Relaxed structures: BaPbTi2S6

In BaPbTi2S6, every Ti atom was replaced by Zr or Hf. Each began in the structure of BaPbTi2S6, and the atoms and the lattice relaxed within its symmetry.

BaPbHf2S6 (P4/mmm), held on the lattice of BaPbTi2S6, relaxed in PBEsol (VASP):
{"group": "P4/mmm", "cell": {"a": 4.74, "c": 9.435}, "sites": [["Ba", "1b", 0, 0, 0.5], ["Hf", "2h", 0.5, 0.5, 0.2491], ["Pb", "1a", 0, 0, 0], ["S", "1c", 0.5, 0.5, 0], ["S", "1d", 0.5, 0.5, 0.5], ["S", "4i", 0, 0.5, 0.2436]]}
